Relaxed structures: Cd4SnS3Te2

In Cd4SnS3Te2, every Cd atom was replaced by Mg, Ge, Hg or Pb. Each began in the structure of Cd4SnS3Te2, and the atoms and the lattice relaxed within its symmetry.

Cd4SnS3Te2 (R3m), relaxed in rev-vdW-DF2 (VASP):
{"group": "R3m", "cell": {"a": 4.08, "c": 50.149}, "sites": [["Cd", "3a", 0, 0, 0.1951], ["Cd", "3a", 0, 0, 0.6019], ["Cd", "3a", 0, 0, 0.8022], ["Cd", "3a", 0, 0, 0.9951], ["S", "3a", 0, 0, 0.1059], ["S", "3a", 0, 0, 0.3001], ["S", "3a", 0, 0, 0.4986], ["Sn", "3a", 0, 0, 0.4059], ["Te", "3a", 0, 0, 0.6996], ["Te", "3a", 0, 0, 0.8991]]}

Mg4SnS3Te2 (R3m), relaxed in rev-vdW-DF2 (VASP):
{"group": "R3m", "cell": {"a": 3.954, "c": 49.325}, "sites": [["Mg", "3a", 0, 0, 0.0071], ["Mg", "3a", 0, 0, 0.1965], ["Mg", "3a", 0, 0, 0.3989], ["Mg", "3a", 0, 0, 0.8047], ["S", "3a", 0, 0, 0.4992], ["S", "3a", 0, 0, 0.7017], ["S", "3a", 0, 0, 0.8901], ["Sn", "3a", 0, 0, 0.5944], ["Te", "3a", 0, 0, 0.1007], ["Te", "3a", 0, 0, 0.3033]]}

Ge4SnS3Te2 (R3m), relaxed in r2SCAN+rVV10 (VASP):
{"group": "R3m", "cell": {"a": 3.989, "c": 52.024}, "sites": [["Ge", "3a", 0, 0, 0.0018], ["Ge", "3a", 0, 0, 0.1933], ["Ge", "3a", 0, 0, 0.3945], ["Ge", "3a", 0, 0, 0.7999], ["S", "3a", 0, 0, 0.5043], ["S", "3a", 0, 0, 0.7056], ["S", "3a", 0, 0, 0.8975], ["Sn", "3a", 0, 0, 0.591], ["Te", "3a", 0, 0, 0.1032], ["Te", "3a", 0, 0, 0.3053]]}

Ge4SnS3Te2 (R3m), relaxed in rev-vdW-DF2 (VASP):
{"group": "R3m", "cell": {"a": 4.028, "c": 51.407}, "sites": [["Ge", "3a", 0, 0, 0.1992], ["Ge", "3a", 0, 0, 0.6051], ["Ge", "3a", 0, 0, 0.8062], ["Ge", "3a", 0, 0, 0.9975], ["S", "3a", 0, 0, 0.1032], ["S", "3a", 0, 0, 0.2951], ["S", "3a", 0, 0, 0.4963], ["Sn", "3a", 0, 0, 0.4086], ["Te", "3a", 0, 0, 0.6952], ["Te", "3a", 0, 0, 0.897]]}

Hg4SnS3Te2 (R3m), unstable to distortion according to a learned potential, relaxed in rev-vdW-DF2 (VASP):
{"group": "R3m", "cell": {"a": 4.104, "c": 50.418}, "sites": [["Hg", "3a", 0, 0, 0.1955], ["Hg", "3a", 0, 0, 0.6023], ["Hg", "3a", 0, 0, 0.8027], ["Hg", "3a", 0, 0, 0.9956], ["S", "3a", 0, 0, 0.1027], ["S", "3a", 0, 0, 0.3009], ["S", "3a", 0, 0, 0.4973], ["Sn", "3a", 0, 0, 0.4058], ["Te", "3a", 0, 0, 0.7016], ["Te", "3a", 0, 0, 0.899]]}

Pb4SnS3Te2 (R3m), relaxed in r2SCAN+rVV10 (VASP):
{"group": "R3m", "cell": {"a": 4.34, "c": 52.963}, "sites": [["Pb", "3a", 0, 0, 0.1944], ["Pb", "3a", 0, 0, 0.6034], ["Pb", "3a", 0, 0, 0.7991], ["Pb", "3a", 0, 0, 0.9986], ["S", "3a", 0, 0, 0.1014], ["S", "3a", 0, 0, 0.3011], ["S", "3a", 0, 0, 0.497], ["Sn", "3a", 0, 0, 0.4059], ["Te", "3a", 0, 0, 0.7035], ["Te", "3a", 0, 0, 0.899]]}

Pb4SnS3Te2 (R3m), relaxed in rev-vdW-DF2 (VASP):
{"group": "R3m", "cell": {"a": 4.35, "c": 53.213}, "sites": [["Pb", "3a", 0, 0, 0.1944], ["Pb", "3a", 0, 0, 0.6034], ["Pb", "3a", 0, 0, 0.7993], ["Pb", "3a", 0, 0, 0.9985], ["S", "3a", 0, 0, 0.1014], ["S", "3a", 0, 0, 0.301], ["S", "3a", 0, 0, 0.4971], ["Sn", "3a", 0, 0, 0.406], ["Te", "3a", 0, 0, 0.7033], ["Te", "3a", 0, 0, 0.899]]}

Ge4SnS3Te2 (R3m), held on the lattice of Cd4SnS3Te2, relaxed in r2SCAN+rVV10 (VASP):
{"group": "R3m", "cell": {"a": 4.072, "c": 49.733}, "sites": [["Ge", "3a", 0, 0, 0.1993], ["Ge", "3a", 0, 0, 0.6053], ["Ge", "3a", 0, 0, 0.8063], ["Ge", "3a", 0, 0, 0.9977], ["S", "3a", 0, 0, 0.1028], ["S", "3a", 0, 0, 0.295], ["S", "3a", 0, 0, 0.496], ["Sn", "3a", 0, 0, 0.4087], ["Te", "3a", 0, 0, 0.6953], ["Te", "3a", 0, 0, 0.897]]}

Ge4SnS3Te2 (R3m), held on the lattice of Cd4SnS3Te2, relaxed in rev-vdW-DF2 (VASP):
{"group": "R3m", "cell": {"a": 4.08, "c": 50.155}, "sites": [["Ge", "3a", 0, 0, 0.1987], ["Ge", "3a", 0, 0, 0.605], ["Ge", "3a", 0, 0, 0.8059], ["Ge", "3a", 0, 0, 0.9972], ["S", "3a", 0, 0, 0.1035], ["S", "3a", 0, 0, 0.2955], ["S", "3a", 0, 0, 0.4966], ["Sn", "3a", 0, 0, 0.4085], ["Te", "3a", 0, 0, 0.6955], ["Te", "3a", 0, 0, 0.8972]]}
